Relaxed structures: Zr4S2Se5Te

Biaxial strain was applied to Zr4S2Se5Te in the (0001) plane. Positive strain is tensile. Indices refer to the conventional cell of the ordered crystal (P3m1). The atoms and the rest of the lattice relaxed, so that the only stress is the imposed one.

Zr4S2Se5Te (P3m1), relaxed in r2SCAN+D3(BJ) (VASP):
{"group": "P3m1", "cell": {"a": 3.775, "c": 24.722}, "sites": [["S", "1b", "1/3", "2/3", 0.5599], ["S", "1c", "2/3", "1/3", 0.1971], ["Se", "1b", "1/3", "2/3", 0.3171], ["Se", "1b", "1/3", "2/3", 0.8087], ["Se", "1c", "2/3", "1/3", 0.4401], ["Se", "1c", "2/3", "1/3", 0.6815], ["Se", "1c", "2/3", "1/3", 0.931], ["Te", "1b", "1/3", "2/3", 0.0697], ["Zr", "1a", 0, 0, 0.2526], ["Zr", "1a", 0, 0, 0.5047], ["Zr", "1a", 0, 0, 0.745], ["Zr", "1a", 0, 0, 0.9925]]}

Zr4S2Se5Te (P3m1), -0.5% biaxial strain in the (0001) plane, relaxed in r2SCAN+D3(BJ) (VASP):
{"group": "P3m1", "cell": {"a": 3.756, "c": 24.781}, "sites": [["S", "1b", "1/3", "2/3", 0.5602], ["S", "1c", "2/3", "1/3", 0.1969], ["Se", "1b", "1/3", "2/3", 0.3173], ["Se", "1b", "1/3", "2/3", 0.8089], ["Se", "1c", "2/3", "1/3", 0.4399], ["Se", "1c", "2/3", "1/3", 0.6814], ["Se", "1c", "2/3", "1/3", 0.9307], ["Te", "1b", "1/3", "2/3", 0.0699], ["Zr", "1a", 0, 0, 0.2526], ["Zr", "1a", 0, 0, 0.5047], ["Zr", "1a", 0, 0, 0.7451], ["Zr", "1a", 0, 0, 0.9925]]}

Zr4S2Se5Te (P3m1), -0.5% biaxial strain in the (0001) plane, relaxed in rev-vdW-DF2 (VASP):
{"group": "P3m1", "cell": {"a": 3.729, "c": 24.701}, "sites": [["S", "1b", "1/3", "2/3", 0.5613], ["S", "1c", "2/3", "1/3", 0.1956], ["Se", "1b", "1/3", "2/3", 0.3188], ["Se", "1b", "1/3", "2/3", 0.8104], ["Se", "1c", "2/3", "1/3", 0.4383], ["Se", "1c", "2/3", "1/3", 0.6799], ["Se", "1c", "2/3", "1/3", 0.9291], ["Te", "1b", "1/3", "2/3", 0.0717], ["Zr", "1a", 0, 0, 0.2526], ["Zr", "1a", 0, 0, 0.5047], ["Zr", "1a", 0, 0, 0.745], ["Zr", "1a", 0, 0, 0.9925]]}

Zr4S2Se5Te (P3m1), -1% biaxial strain in the (0001) plane, relaxed in r2SCAN+D3(BJ) (VASP):
{"group": "P3m1", "cell": {"a": 3.737, "c": 24.841}, "sites": [["S", "1b", "1/3", "2/3", 0.5604], ["S", "1c", "2/3", "1/3", 0.1967], ["Se", "1b", "1/3", "2/3", 0.3175], ["Se", "1b", "1/3", "2/3", 0.8091], ["Se", "1c", "2/3", "1/3", 0.4398], ["Se", "1c", "2/3", "1/3", 0.6812], ["Se", "1c", "2/3", "1/3", 0.9304], ["Te", "1b", "1/3", "2/3", 0.0701], ["Zr", "1a", 0, 0, 0.2526], ["Zr", "1a", 0, 0, 0.5048], ["Zr", "1a", 0, 0, 0.745], ["Zr", "1a", 0, 0, 0.9924]]}

Zr4S2Se5Te (P3m1), -1% biaxial strain in the (0001) plane, relaxed in rev-vdW-DF2 (VASP):
{"group": "P3m1", "cell": {"a": 3.71, "c": 24.753}, "sites": [["S", "1b", "1/3", "2/3", 0.5615], ["S", "1c", "2/3", "1/3", 0.1953], ["Se", "1b", "1/3", "2/3", 0.319], ["Se", "1b", "1/3", "2/3", 0.8107], ["Se", "1c", "2/3", "1/3", 0.4382], ["Se", "1c", "2/3", "1/3", 0.6798], ["Se", "1c", "2/3", "1/3", 0.9289], ["Te", "1b", "1/3", "2/3", 0.0718], ["Zr", "1a", 0, 0, 0.2526], ["Zr", "1a", 0, 0, 0.5047], ["Zr", "1a", 0, 0, 0.7451], ["Zr", "1a", 0, 0, 0.9925]]}

Zr4S2Se5Te (P3m1), -1.5% biaxial strain in the (0001) plane, relaxed in r2SCAN+D3(BJ) (VASP):
{"group": "P3m1", "cell": {"a": 3.719, "c": 24.9}, "sites": [["S", "1b", "1/3", "2/3", 0.5607], ["S", "1c", "2/3", "1/3", 0.1965], ["Se", "1b", "1/3", "2/3", 0.3177], ["Se", "1b", "1/3", "2/3", 0.8093], ["Se", "1c", "2/3", "1/3", 0.4396], ["Se", "1c", "2/3", "1/3", 0.681], ["Se", "1c", "2/3", "1/3", 0.9301], ["Te", "1b", "1/3", "2/3", 0.0702], ["Zr", "1a", 0, 0, 0.2527], ["Zr", "1a", 0, 0, 0.5048], ["Zr", "1a", 0, 0, 0.745], ["Zr", "1a", 0, 0, 0.9923]]}

Zr4S2Se5Te (P3m1), -1.5% biaxial strain in the (0001) plane, relaxed in rev-vdW-DF2 (VASP):
{"group": "P3m1", "cell": {"a": 3.691, "c": 24.802}, "sites": [["S", "1b", "1/3", "2/3", 0.5618], ["S", "1c", "2/3", "1/3", 0.1951], ["Se", "1b", "1/3", "2/3", 0.3192], ["Se", "1b", "1/3", "2/3", 0.8109], ["Se", "1c", "2/3", "1/3", 0.438], ["Se", "1c", "2/3", "1/3", 0.6796], ["Se", "1c", "2/3", "1/3", 0.9286], ["Te", "1b", "1/3", "2/3", 0.0719], ["Zr", "1a", 0, 0, 0.2526], ["Zr", "1a", 0, 0, 0.5047], ["Zr", "1a", 0, 0, 0.7451], ["Zr", "1a", 0, 0, 0.9925]]}

Zr4S2Se5Te (P3m1), -1.5% biaxial strain in the (0001) plane, other dimensions held, relaxed in r2SCAN+D3(BJ) (VASP):
{"group": "P3m1", "cell": {"a": 3.719, "c": 24.721}, "sites": [["S", "1b", "1/3", "2/3", 0.561], ["S", "1c", "2/3", "1/3", 0.1961], ["Se", "1b", "1/3", "2/3", 0.3182], ["Se", "1b", "1/3", "2/3", 0.8096], ["Se", "1c", "2/3", "1/3", 0.4392], ["Se", "1c", "2/3", "1/3", 0.6805], ["Se", "1c", "2/3", "1/3", 0.9297], ["Te", "1b", "1/3", "2/3", 0.0708], ["Zr", "1a", 0, 0, 0.2528], ["Zr", "1a", 0, 0, 0.5048], ["Zr", "1a", 0, 0, 0.7449], ["Zr", "1a", 0, 0, 0.9924]]}

Zr4S2Se5Te (P3m1), -1.5% biaxial strain in the (0001) plane, other dimensions held, relaxed in rev-vdW-DF2 (VASP):
{"group": "P3m1", "cell": {"a": 3.691, "c": 24.648}, "sites": [["S", "1b", "1/3", "2/3", 0.5621], ["S", "1c", "2/3", "1/3", 0.1947], ["Se", "1b", "1/3", "2/3", 0.3195], ["Se", "1b", "1/3", "2/3", 0.8112], ["Se", "1c", "2/3", "1/3", 0.4376], ["Se", "1c", "2/3", "1/3", 0.6792], ["Se", "1c", "2/3", "1/3", 0.9284], ["Te", "1b", "1/3", "2/3", 0.0725], ["Zr", "1a", 0, 0, 0.2526], ["Zr", "1a", 0, 0, 0.5047], ["Zr", "1a", 0, 0, 0.745], ["Zr", "1a", 0, 0, 0.9926]]}
